Relaxed structures: TiPtSi

Biaxial strain was applied to TiPtSi in the (100) plane. Positive strain is tensile. Indices refer to the conventional cell of the ordered crystal (Pnma). The atoms and the rest of the lattice relaxed, so that the only stress is the imposed one.

TiPtSi (Pnma), -2.4% biaxial strain in the (100) plane, relaxed in r2SCAN (VASP):
{"group": "Pnma", "cell": {"a": 6.502, "b": 3.706, "c": 7.173}, "sites": [["Pt", "4c", 0.146, 0.25, 0.9363], ["Si", "4c", 0.2427, 0.75, 0.1249], ["Ti", "4c", 0.0256, 0.25, 0.3279]]}

TiPtSi (Pnma), -2.4% biaxial strain in the (100) plane, relaxed in PBE (VASP):
{"group": "Pnma", "cell": {"a": 6.52, "b": 3.726, "c": 7.217}, "sites": [["Pt", "4c", 0.1465, 0.25, 0.9372], ["Si", "4c", 0.2438, 0.75, 0.1252], ["Ti", "4c", 0.0263, 0.25, 0.3274]]}

TiPtSi (Pnma), -1.2% biaxial strain in the (100) plane, relaxed in r2SCAN (VASP):
{"group": "Pnma", "cell": {"a": 6.424, "b": 3.751, "c": 7.261}, "sites": [["Pt", "4c", 0.147, 0.25, 0.9352], ["Si", "4c", 0.2423, 0.75, 0.1242], ["Ti", "4c", 0.0262, 0.25, 0.327]]}

TiPtSi (Pnma), -1.2% biaxial strain in the (100) plane, relaxed in PBE (VASP):
{"group": "Pnma", "cell": {"a": 6.442, "b": 3.772, "c": 7.306}, "sites": [["Pt", "4c", 0.1476, 0.25, 0.9359], ["Si", "4c", 0.2433, 0.75, 0.1244], ["Ti", "4c", 0.0268, 0.25, 0.3264]]}

TiPtSi (Pnma), +1.2% biaxial strain in the (100) plane, relaxed in r2SCAN (VASP):
{"group": "Pnma", "cell": {"a": 6.286, "b": 3.842, "c": 7.437}, "sites": [["Pt", "4c", 0.1487, 0.25, 0.9331], ["Si", "4c", 0.2421, 0.75, 0.1231], ["Ti", "4c", 0.0274, 0.25, 0.325]]}

TiPtSi (Pnma), +1.2% biaxial strain in the (100) plane, relaxed in PBE (VASP):
{"group": "Pnma", "cell": {"a": 6.298, "b": 3.863, "c": 7.483}, "sites": [["Pt", "4c", 0.1494, 0.25, 0.9337], ["Si", "4c", 0.2432, 0.75, 0.1232], ["Ti", "4c", 0.0282, 0.25, 0.3244]]}

TiPtSi (Pnma), +2.4% biaxial strain in the (100) plane, relaxed in r2SCAN (VASP):
{"group": "Pnma", "cell": {"a": 6.223, "b": 3.888, "c": 7.526}, "sites": [["Pt", "4c", 0.1494, 0.25, 0.932], ["Si", "4c", 0.2423, 0.75, 0.1225], ["Ti", "4c", 0.0281, 0.25, 0.3242]]}

TiPtSi (Pnma), +2.4% biaxial strain in the (100) plane, relaxed in PBE (VASP):
{"group": "Pnma", "cell": {"a": 6.232, "b": 3.909, "c": 7.572}, "sites": [["Pt", "4c", 0.1504, 0.25, 0.9327], ["Si", "4c", 0.2432, 0.75, 0.1227], ["Ti", "4c", 0.0291, 0.25, 0.3237]]}

TiPtSi (Pnma), +2.4% biaxial strain in the (100) plane, other dimensions held, relaxed in r2SCAN (VASP):
{"group": "Pnma", "cell": {"a": 6.354, "b": 3.888, "c": 7.526}, "sites": [["Pt", "4c", 0.1486, 0.25, 0.9322], ["Si", "4c", 0.2407, 0.75, 0.1225], ["Ti", "4c", 0.0269, 0.25, 0.3254]]}

TiPtSi (Pnma), +2.4% biaxial strain in the (100) plane, other dimensions held, relaxed in PBE (VASP):
{"group": "Pnma", "cell": {"a": 6.368, "b": 3.909, "c": 7.572}, "sites": [["Pt", "4c", 0.1494, 0.25, 0.9329], ["Si", "4c", 0.2418, 0.75, 0.1227], ["Ti", "4c", 0.0278, 0.25, 0.3248]]}
